Relaxed structures: AgBr

Biaxial strain was applied to AgBr in the (111) plane. Positive strain is tensile. The atoms and the rest of the lattice relaxed, so that the only stress is the imposed one.

AgBr (Fm-3m), relaxed in PW91 (VASP):
{"group": "Fm-3m", "cell": {"a": 5.827}, "sites": [["Ag", "4a", 0, 0, 0], ["Br", "4b", 0, 0, 0.5]]}

AgBr (Fm-3m), relaxed in AM05 (SIESTA):
{"group": "Fm-3m", "cell": {"a": 5.729}, "sites": [["Ag", "4a", 0, 0, 0], ["Br", "4b", 0, 0, 0.5]]}

AgBr (Fm-3m), -1% biaxial strain in the (111) plane, relaxed in PBEsol (ABINIT):
{"group": "R-3m", "cell": {"a": 3.972, "c": 9.98}, "sites": [["Ag", "3a", 0, 0, 0], ["Br", "3b", 0, 0, 0.5]]}

AgBr (Fm-3m), -1% biaxial strain in the (111) plane, relaxed in PW91 (VASP):
{"group": "R-3m", "cell": {"a": 4.079, "c": 10.235}, "sites": [["Ag", "3a", 0, 0, 0], ["Br", "3b", 0, 0, 0.5]]}

AgBr (Fm-3m), -1% biaxial strain in the (111) plane, relaxed in r2SCAN (VASP):
{"group": "R-3m", "cell": {"a": 4.048, "c": 10.168}, "sites": [["Ag", "3a", 0, 0, 0], ["Br", "3b", 0, 0, 0.5]]}

AgBr (Fm-3m), -1% biaxial strain in the (111) plane, relaxed in AM05 (SIESTA):
{"group": "R-3m", "cell": {"a": 4.011, "c": 10.088}, "sites": [["Ag", "3a", 0, 0, 0], ["Br", "3b", 0, 0, 0.5]]}

AgBr (Fm-3m), -0.5% biaxial strain in the (111) plane, relaxed in PBEsol (ABINIT):
{"group": "R-3m", "cell": {"a": 3.992, "c": 9.904}, "sites": [["Ag", "3a", 0, 0, 0], ["Br", "3b", 0, 0, 0.5]]}

AgBr (Fm-3m), -0.5% biaxial strain in the (111) plane, relaxed in PW91 (VASP):
{"group": "R-3m", "cell": {"a": 4.1, "c": 10.164}, "sites": [["Ag", "3a", 0, 0, 0], ["Br", "3b", 0, 0, 0.5]]}

AgBr (Fm-3m), -0.5% biaxial strain in the (111) plane, relaxed in r2SCAN (VASP):
{"group": "R-3m", "cell": {"a": 4.068, "c": 10.095}, "sites": [["Ag", "3a", 0, 0, 0], ["Br", "3b", 0, 0, 0.5]]}

AgBr (Fm-3m), -0.5% biaxial strain in the (111) plane, relaxed in AM05 (SIESTA):
{"group": "R-3m", "cell": {"a": 4.031, "c": 10.007}, "sites": [["Ag", "3a", 0, 0, 0], ["Br", "3b", 0, 0, 0.5]]}

AgBr (Fm-3m), +0.5% biaxial strain in the (111) plane, relaxed in PBEsol (ABINIT):
{"group": "R-3m", "cell": {"a": 4.032, "c": 9.752}, "sites": [["Ag", "3a", 0, 0, 0], ["Br", "3b", 0, 0, 0.5]]}

AgBr (Fm-3m), +0.5% biaxial strain in the (111) plane, relaxed in PW91 (VASP):
{"group": "R-3m", "cell": {"a": 4.141, "c": 10.023}, "sites": [["Ag", "3a", 0, 0, 0], ["Br", "3b", 0, 0, 0.5]]}

AgBr (Fm-3m), +0.5% biaxial strain in the (111) plane, relaxed in r2SCAN (VASP):
{"group": "R-3m", "cell": {"a": 4.109, "c": 9.946}, "sites": [["Ag", "3a", 0, 0, 0], ["Br", "3b", 0, 0, 0.5]]}

AgBr (Fm-3m), +0.5% biaxial strain in the (111) plane, relaxed in AM05 (SIESTA):
{"group": "R-3m", "cell": {"a": 4.072, "c": 9.836}, "sites": [["Ag", "3a", 0, 0, 0], ["Br", "3b", 0, 0, 0.5]]}

AgBr (Fm-3m), +1% biaxial strain in the (111) plane, relaxed in PBEsol (ABINIT):
{"group": "R-3m", "cell": {"a": 4.052, "c": 9.676}, "sites": [["Ag", "3a", 0, 0, 0], ["Br", "3b", 0, 0, 0.5]]}

AgBr (Fm-3m), +1% biaxial strain in the (111) plane, relaxed in PW91 (VASP):
{"group": "R-3m", "cell": {"a": 4.162, "c": 9.953}, "sites": [["Ag", "3a", 0, 0, 0], ["Br", "3b", 0, 0, 0.5]]}

AgBr (Fm-3m), +1% biaxial strain in the (111) plane, relaxed in r2SCAN (VASP):
{"group": "R-3m", "cell": {"a": 4.129, "c": 9.872}, "sites": [["Ag", "3a", 0, 0, 0], ["Br", "3b", 0, 0, 0.5]]}

AgBr (Fm-3m), +1% biaxial strain in the (111) plane, relaxed in AM05 (SIESTA):
{"group": "R-3m", "cell": {"a": 4.092, "c": 9.75}, "sites": [["Ag", "3a", 0, 0, 0], ["Br", "3b", 0, 0, 0.5]]}

AgBr (Fm-3m), +1% biaxial strain in the (111) plane, other dimensions held, relaxed in PBEsol (ABINIT):
{"group": "R-3m", "cell": {"a": 4.052, "c": 9.828}, "sites": [["Ag", "3a", 0, 0, 0], ["Br", "3b", 0, 0, 0.5]]}

AgBr (Fm-3m), +1% biaxial strain in the (111) plane, other dimensions held, relaxed in PW91 (VASP):
{"group": "R-3m", "cell": {"a": 4.162, "c": 10.093}, "sites": [["Ag", "3a", 0, 0, 0], ["Br", "3b", 0, 0, 0.5]]}

AgBr (Fm-3m), +1% biaxial strain in the (111) plane, other dimensions held, relaxed in r2SCAN (VASP):
{"group": "R-3m", "cell": {"a": 4.129, "c": 10.014}, "sites": [["Ag", "3a", 0, 0, 0], ["Br", "3b", 0, 0, 0.5]]}

AgBr (Fm-3m), +1% biaxial strain in the (111) plane, other dimensions held, relaxed in AM05 (SIESTA):
{"group": "R-3m", "cell": {"a": 4.092, "c": 9.924}, "sites": [["Ag", "3a", 0, 0, 0], ["Br", "3b", 0, 0, 0.5]]}
